Relaxed structures: Ba3NiGe2O8

In Ba3NiGe2O8, one Ge atom in 4 was replaced by Al or Ga. All runs used one cell of 28 atoms, in which the atoms and the lattice relaxed.

Ba3NiGe2O8 (P-3m1), spin-polarized, relaxed in r2SCAN (our DFT code):
{"group": "P-3m1", "cell": {"a": 5.699, "c": 7.381}, "sites": [["Ba", "1a", 0, 0, 0], ["Ba", "2d", "1/3", "2/3", 0.6583], ["Ge", "2d", "1/3", "2/3", 0.2276], ["Ni", "1b", 0, 0, 0.5], ["O", "2d", "1/3", "2/3", 0.9952], ["O", "6i", 0.1676, 0.3351, 0.3207]]}

Ba3NiGe2O8 (P-3m1), spin-polarized, relaxed in r2SCAN+rVV10 (our DFT code):
{"group": "P-3m1", "cell": {"a": 5.668, "c": 7.356}, "sites": [["Ba", "1a", 0, 0, 0], ["Ba", "2d", "1/3", "2/3", 0.3436], ["Ge", "2d", "1/3", "2/3", 0.7737], ["Ni", "1b", 0, 0, 0.5], ["O", "2d", "1/3", "2/3", 0.0067], ["O", "6i", 0.1671, 0.3342, 0.6796]]}

Ba3NiGe2O8 (P-3m1), spin-polarized, relaxed in HISS (our DFT code):
{"group": "P-3m1", "cell": {"a": 5.682, "c": 7.338}, "sites": [["Ba", "1a", 0, 0, 0], ["Ba", "2d", "1/3", "2/3", 0.6589], ["Ge", "2d", "1/3", "2/3", 0.2276], ["Ni", "1b", 0, 0, 0.5], ["O", "2d", "1/3", "2/3", 0.9959], ["O", "6i", 0.1689, 0.3378, 0.3207]]}

Ba3NiGe2O8 (P-3m1), spin-polarized, relaxed in HSE06 (VASP):
{"group": "P-3m1", "cell": {"a": 5.708, "c": 7.363}, "sites": [["Ba", "1a", 0, 0, 0], ["Ba", "2d", "1/3", "2/3", 0.3407], ["Ge", "2d", "1/3", "2/3", 0.7727], ["Ni", "1b", 0, 0, 0.5], ["O", "2d", "1/3", "2/3", 0.0051], ["O", "6i", 0.1683, 0.3367, 0.6797]]}

Al substituting for Ge in Ba3NiGe2O8 (P-3m1), 1 in 4, spin-polarized, relaxed in r2SCAN (our DFT code):
28
Lattice="5.6812 0 0 -2.8406 4.92 0 0 0 14.7274" pbc="T T T"
Ba 0 0 0.024
O 0 3.28 0.028
Ge 2.841 1.64 1.709
O 1.419 0.819 2.393
O 4.262 0.819 2.393
O 2.841 3.281 2.393
Ba 0 3.28 2.517
Ni 0 0 3.838
O 0 1.643 4.933
Ba 2.841 1.64 4.865
O -1.418 4.099 4.933
O 1.418 4.099 4.933
Al 0 3.28 5.638
Ba 0 0 7.344
O 2.841 1.64 7.336
O 0 3.28 7.346
Ge 2.841 1.64 9.048
O 1.423 0.822 9.73
O 4.258 0.822 9.73
O 2.841 3.276 9.73
Ba 0 3.28 9.833
Ni 0 0 11.047
Ba 2.841 1.64 12.223
O 0 1.641 12.364
O -1.419 4.099 12.364
O 1.419 4.099 12.364
Ge 0 3.28 13.04
O 2.841 1.64 14.72

Al substituting for Ge in Ba3NiGe2O8 (P-3m1), 1 in 4, spin-polarized, relaxed in PBEsol (our DFT code):
28
Lattice="5.637 0 0 -2.8185 4.8818 0 0 0 14.6213" pbc="T T T"
Ba 0 0 0.038
O 0 3.255 0.055
Ge 2.819 1.627 1.672
O 1.392 0.804 2.357
O 4.245 0.804 2.357
O 2.818 3.274 2.357
Ba 0 3.255 2.541
Ni 0 0 3.789
Ba 2.819 1.627 4.812
O 0 1.623 4.908
O -1.413 4.07 4.908
O 1.413 4.07 4.908
Al 0 3.255 5.638
Ba 0 0 7.259
O 2.819 1.627 7.259
O 0 3.255 7.35
Ge 2.819 1.627 8.973
O 1.395 0.805 9.669
O 4.242 0.805 9.669
O 2.819 3.271 9.669
Ba 0 3.255 9.764
Ni 0 0 10.965
Ba 2.819 1.627 12.116
O 0 1.605 12.278
O -1.429 4.079 12.278
O 1.429 4.079 12.278
Ge 0 3.255 12.955
O 2.819 1.627 14.569

Al substituting for Ge in Ba3NiGe2O8 (P-3m1), 1 in 4, spin-polarized, relaxed in r2SCAN+rVV10 (our DFT code):
28
Lattice="5.6518 0 0 -2.8259 4.8946 0 0 0 14.6755" pbc="T T T"
Ba 0 0 0.021
O 0 3.263 0.043
Ge 2.826 1.632 1.694
O 1.408 0.813 2.382
O 4.244 0.813 2.382
O 2.826 3.269 2.382
Ba 0 3.263 2.523
Ni 0 0 3.817
Ba 2.826 1.632 4.838
O 0 1.632 4.918
O -1.413 4.079 4.918
O 1.413 4.079 4.918
Al 0 3.263 5.631
Ba 0 0 7.315
O 2.826 1.632 7.298
O 0 3.263 7.336
Ge 2.826 1.632 9.007
O 1.413 0.816 9.695
O 4.239 0.816 9.695
O 2.826 3.264 9.695
Ba 0 3.263 9.81
Ni 0 0 11.007
Ba 2.826 1.632 12.166
O 0 1.628 12.324
O -1.416 4.08 12.324
O 1.416 4.08 12.324
Ge 0 3.263 13.003
O 2.826 1.632 14.655

Ga substituting for Ge in Ba3NiGe2O8 (P-3m1), 1 in 4, spin-polarized, relaxed in r2SCAN (our DFT code):
28
Lattice="5.696 0 0 -2.848 4.9329 0 0 0 14.7509" pbc="T T T"
Ba 0 0 0.008
O 0 3.289 0.042
Ge 2.848 1.644 1.695
O 1.425 0.823 2.38
O 4.271 0.823 2.38
O 2.848 3.287 2.38
Ba 0 3.289 2.535
Ni 0 0 3.801
O 0 1.603 4.895
Ba 2.848 1.644 4.864
O -1.46 4.132 4.895
O 1.46 4.132 4.895
Ga 0 3.289 5.695
O 2.848 1.644 7.34
Ba 0 0 7.393
O 0 3.289 7.455
Ge 2.848 1.644 9.056
O 1.43 0.826 9.745
O 4.266 0.826 9.745
O 2.848 3.281 9.745
Ba 0 3.289 9.893
Ni 0 0 11.069
Ba 2.848 1.644 12.235
O 0 1.649 12.396
O -1.42 4.108 12.396
O 1.42 4.108 12.396
Ge 0 3.289 13.077
O 2.848 1.644 14.731

Ga substituting for Ge in Ba3NiGe2O8 (P-3m1), 1 in 4, spin-polarized, relaxed in PBEsol (our DFT code) (doubtful):
28
Lattice="5.6337 0 0 -2.8168 4.8789 0 0 0 14.6564" pbc="T T T"
Ba 0 0 0.008
O 0 3.253 0.081
Ge 2.817 1.626 1.686
O 1.384 0.799 2.364
O 4.25 0.799 2.364
O 2.817 3.281 2.364
Ba 0 3.253 2.564
Ni 0 0 3.708
Ba 2.817 1.626 4.816
O 0 1.564 4.854
O -1.462 4.097 4.854
O 1.462 4.097 4.854
Ga 0 3.253 5.671
Ba 0 0 7.316
O 2.817 1.626 7.266
O 0 3.253 7.433
Ge 2.817 1.626 8.987
O 1.396 0.806 9.682
O 4.238 0.806 9.682
O 2.817 3.267 9.682
Ba 0 3.253 9.848
Ni 0 0 10.999
Ba 2.817 1.626 12.139
O 0 1.607 12.333
O -1.425 4.075 12.333
O 1.425 4.075 12.333
Ge 0 3.253 13.016
O 2.817 1.626 14.621

Ga substituting for Ge in Ba3NiGe2O8 (P-3m1), 1 in 4, spin-polarized, relaxed in r2SCAN+rVV10 (our DFT code):
28
Lattice="5.6652 0 0 -2.8326 4.9062 0 0 0 14.7018" pbc="T T T"
Ba 0 0 0.005
O 0 3.271 0.056
Ge 2.833 1.635 1.679
O 1.414 0.816 2.368
O 4.252 0.816 2.368
O 2.833 3.274 2.368
Ba 0 3.271 2.541
Ni 0 0 3.778
Ba 2.833 1.635 4.838
O 0 1.591 4.884
O -1.455 4.111 4.884
O 1.455 4.111 4.884
Ga 0 3.271 5.687
O 2.833 1.635 7.304
Ba 0 0 7.358
O 0 3.271 7.446
Ge 2.833 1.635 9.019
O 1.419 0.819 9.712
O 4.246 0.819 9.712
O 2.833 3.268 9.712
Ba 0 3.271 9.874
Ni 0 0 11.031
Ba 2.833 1.635 12.181
O 0 1.636 12.359
O -1.416 4.088 12.359
O 1.416 4.088 12.359
Ge 0 3.271 13.043
O 2.833 1.635 14.668
